Relaxed structures: Y3Co2Al9

One point defect at a time was put into Y3Co2Al9: Al-on-Y antisite (12-fold site); Co-on-Y antisite (17-fold site). The perfect cell has 28 atoms. Its lattice was held, and the atoms relaxed.

Y3Co2Al9 (C2/m), relaxed in r2SCAN:
{"group": "C2/m", "cell": {"a": 10.517, "b": 12.092, "c": 4.254, "beta": 113.86}, "sites": [["Al", "2d", 0, 0.5, 0.5], ["Al", "8j", 0.1411, 0.1485, 0.6411], ["Al", "8j", 0.2167, 0.3761, 0.7166], ["Co", "4i", 0.1793, 0.5, 0.1792], ["Y", "2a", 0, 0, 0], ["Y", "4g", 0, 0.3008, 0]]}

Y3Co2Al9 (started in C2/m), relaxed in PBEsol (doubtful: it relaxed to a cell whose proportions differ from the given one's by over 8%):
{"group": "Immm", "cell": {"a": 4.235, "b": 9.588, "c": 12.008}, "sites": [["Al", "2d", 0, 0.5, 0], ["Al", "8l", 0, 0.2838, 0.125], ["Al", "8l", 0, 0.3598, 0.3522], ["Co", "4h", 0, 0.178, 0.5], ["Y", "2a", 0, 0, 0], ["Y", "4i", 0, 0, 0.3008]]}

A neutral Al-on-Y antisite (12-fold site) in Y3Co2Al9 (C2/m), 28-atom cell, relaxed in r2SCAN:
{"group": "C2/m", "cell": {"a": 10.517, "b": 12.092, "c": 8.507, "beta": 113.86}, "sites": [["Al", "2a", 0, 0, 0], ["Al", "4i", 0.0029, 0.5, 0.2485], ["Al", "8j", 0.1387, 0.1359, 0.8228], ["Al", "8j", 0.1424, 0.1381, 0.3187], ["Al", "8j", 0.215, 0.3795, 0.8584], ["Al", "8j", 0.215, 0.373, 0.356], ["Co", "4i", 0.1676, 0.5, 0.5777], ["Co", "4i", 0.1689, 0.5, 0.0898], ["Y", "2c", 0, 0, 0.5], ["Y", "4g", 0, 0.2911, 0], ["Y", "4h", 0, 0.2959, 0.5]]}

A neutral Al-on-Y antisite (12-fold site) in Y3Co2Al9 (C2/m), 28-atom cell, relaxed in PBEsol (doubtful: it relaxed to a cell whose proportions differ from the given one's by over 8%):
{"group": "C2/m", "cell": {"a": 10.482, "b": 12.008, "c": 8.471, "beta": 113.83}, "sites": [["Al", "2a", 0, 0, 0], ["Al", "4i", 0.0024, 0.5, 0.2481], ["Al", "8j", 0.1384, 0.1365, 0.8223], ["Al", "8j", 0.1419, 0.138, 0.3185], ["Al", "8j", 0.2136, 0.377, 0.8579], ["Al", "8j", 0.2143, 0.3718, 0.3558], ["Co", "4i", 0.1663, 0.5, 0.5777], ["Co", "4i", 0.1681, 0.5, 0.0889], ["Y", "2c", 0, 0, 0.5], ["Y", "4g", 0, 0.2913, 0], ["Y", "4h", 0, 0.296, 0.5]]}

A neutral Co-on-Y antisite (17-fold site) in Y3Co2Al9 (C2/m), 28-atom cell, relaxed in r2SCAN:
28
Lattice="-2.1269 4.8092 -6.0458 2.1269 -4.8092 -6.0458 -8.5074 0 0" pbc="T T T"
Y -4.152 0.031 -12.039
Y -0.015 -0.017 -12.032
Al -1.96 -1.394 -10.028
Al -6.395 -1.335 -10.017
Al -2.177 1.343 -9.968
Al -6.203 1.412 -10.036
Co -5.401 -0.003 -8.229
Y -8.481 0.036 -7.937
Al -2.053 -2.147 -7.455
Al -6.328 -2.105 -7.37
Al -6.301 2.135 -7.399
Al -2.049 2.147 -7.409
Al -3.399 0.002 -6.678
Co -4.235 2.111 -6.051
Co 0.096 -2.245 -5.988
Co -4.24 -2.099 -6.041
Al -6.038 0.008 -5.971
Co -8.397 2.237 -5.984
Al -2.061 -1.788 -4.872
Al -2.042 1.827 -4.83
Al -6.315 -2.155 -4.581
Al -6.322 2.137 -4.593
Y -8.372 -0.027 -3.869
Y -4.226 0.041 -3.656
Al -2.051 -1.358 -2.039
Al -2.025 1.356 -2.024
Al -6.304 -1.324 -1.928
Al -6.35 1.332 -1.934

A neutral Co-on-Y antisite (17-fold site) in Y3Co2Al9 (C2/m), 28-atom cell, relaxed in PBEsol (doubtful: it relaxed to a cell whose proportions differ from the given one's by over 8%):
28
Lattice="-2.1177 4.7939 -6.004 2.1177 -4.7939 -6.004 -8.4708 0 0" pbc="T T T"
Y -4.128 0.027 -11.952
Y -0.024 -0.011 -11.946
Al -1.94 -1.373 -9.958
Al -6.391 -1.323 -9.976
Al -6.172 1.391 -9.993
Al -2.203 1.333 -9.892
Co -5.373 -0.012 -8.201
Y -8.44 0.037 -7.888
Al -2.038 -2.145 -7.403
Al -6.262 2.126 -7.362
Al -2.027 2.152 -7.354
Al -6.296 -2.101 -7.332
Al -3.402 0.012 -6.696
Co -4.221 -2.076 -5.993
Co -4.212 2.11 -5.994
Co 0.098 -2.21 -5.942
Al -6.033 0.01 -5.926
Co -8.347 2.17 -5.942
Al -2.057 -1.749 -4.833
Al -2.036 1.788 -4.79
Al -6.292 -2.153 -4.529
Al -6.291 2.138 -4.531
Y -8.328 -0.029 -3.83
Y -4.214 0.042 -3.633
Al -2.035 -1.337 -2.016
Al -2.015 1.34 -2.004
Al -6.265 -1.311 -1.894
Al -6.318 1.31 -1.899
